Relaxed structures from a DFT study of interstitial K in La2O3 (P-3m1)

They can include metastable forms and reference structures, such as a clean host or a free molecule. Learned potentials proposed many of the starting structures, and made any amorphous part.

A periodic cell (KLa24O36, charge -1), relaxed in DD-RSH-CAM:
61
Lattice="7.8705 0 -6.1266 -3.9353 6.8161 -6.1266 3.9353 6.8161 6.1266" pbc="T T T"
O 5.907 5.66 -8.382
O 3.874 9.092 -8.285
O 2.132 5.65 -8.235
La 4.036 4.491 -7.667
La 1.806 7.912 -7.731
La 5.763 8.005 -7.635
O 6.074 3.441 -6.254
O 5.847 10.068 -6.253
O 0.012 6.814 -6.203
O 2.09 3.44 -6.09
O 4.061 6.734 -6.084
O 7.867 6.823 -6.098
O 7.828 13.51 -6.09
La -2.179 5.587 -4.763
La 2.152 5.551 -4.762
La 0.021 9.322 -4.762
La 7.905 2.309 -4.622
La 5.952 5.702 -4.609
La 3.942 9.047 -4.626
La 7.859 9.04 -4.609
La 3.901 2.146 -4.528
La 5.808 12.594 -4.529
O 0.002 4.502 -4.058
O -2.009 7.969 -4.066
O 2.002 7.983 -4.056
O 5.995 1.238 -4.018
O 4.02 4.529 -3.979
O 3.974 11.235 -4.019
O 7.811 11.299 -3.978
O 7.873 4.557 -3.919
O 5.903 7.949 -3.919
K -0.002 6.819 -3.264
O 1.986 5.703 -2.255
O -0.026 9.097 -2.257
O 0.031 2.222 -2.161
O 5.925 5.738 -2.156
O 9.777 5.68 -2.156
O 7.905 9.046 -2.155
O 3.963 9.146 -2.164
O 3.88 2.436 -2.101
O 1.856 12.376 -2.103
La 2.083 1.022 -1.602
La 3.98 11.526 -1.601
La 0.027 4.403 -1.509
La 7.829 4.535 -1.499
La 3.934 4.665 -1.542
La 9.869 7.929 -1.498
La 5.91 7.999 -1.499
La 2.078 8.053 -1.508
La -0.102 11.304 -1.545
O 3.829 6.956 -0.127
O 5.815 3.508 0.038
O 1.973 3.566 0.043
O 7.865 6.822 0.044
O 1.823 10.159 0.042
La 1.926 5.72 1.517
La 3.892 9.106 1.499
La 6.033 5.721 1.602
O 3.908 4.633 2.142
O 5.772 7.99 2.115
O 1.96 7.957 2.208

A periodic cell (KLa24O36, net moment 1 μB), relaxed in DD-RSH-CAM:
61
Lattice="7.8705 0 -6.1266 -3.9353 6.8161 -6.1266 3.9353 6.8161 6.1266" pbc="T T T"
K 3.94 6.857 -9.266
O 1.941 5.66 -8.317
O 5.943 5.706 -8.306
O 3.928 9.094 -8.207
La 3.956 4.397 -7.572
La 1.838 8.014 -7.581
La 6.032 8.037 -7.58
O 5.742 3.399 -6.154
O 0.005 6.8 -6.146
O 3.926 6.789 -6.071
O 5.926 10.216 -6.106
La 7.858 2.491 -4.805
La -1.81 5.606 -4.686
La 5.77 12.41 -4.698
La 3.944 2.248 -4.594
La 2.014 5.707 -4.617
La 5.869 5.685 -4.602
La 3.926 9.028 -4.636
La -0.036 9.144 -4.591
La 7.895 9.092 -4.586
O 5.866 1.127 -3.999
O 0.069 4.52 -3.991
O 3.921 4.531 -3.954
O 5.905 7.943 -3.975
O -1.931 7.978 -3.997
O 1.95 7.967 -3.973
O 3.898 11.305 -3.998
O 7.898 11.322 -3.984
O 7.854 4.608 -3.866
O 3.888 2.264 -2.165
O 1.981 5.731 -2.203
O 5.864 5.684 -2.166
O 7.87 9.023 -2.183
O 3.951 9.065 -2.209
O 2.001 12.489 -2.169
O 0.001 2.298 -2.08
O 9.824 5.678 -2.141
O 0.038 9.145 -2.142
La 1.947 1.107 -1.505
La 3.9 4.541 -1.508
La 7.824 4.517 -1.528
La 0.016 4.614 -1.516
La 5.887 7.93 -1.528
La 9.852 7.926 -1.502
La 1.993 7.966 -1.53
La 3.974 11.328 -1.55
La 0.007 11.427 -1.496
O 5.949 10.17 -0.068
O 0.008 13.578 -0.062
O 5.809 3.365 -0.041
O 2.061 3.49 0.023
O 3.932 6.845 0.012
O 0.015 6.899 -0.044
O 2.07 10.248 0.046
O 7.86 6.736 0.051
La 1.963 5.697 1.541
La 5.882 5.687 1.524
La 3.95 9.069 1.542
O 3.928 4.599 2.205
O 5.886 7.928 2.205
O 1.999 7.951 2.204
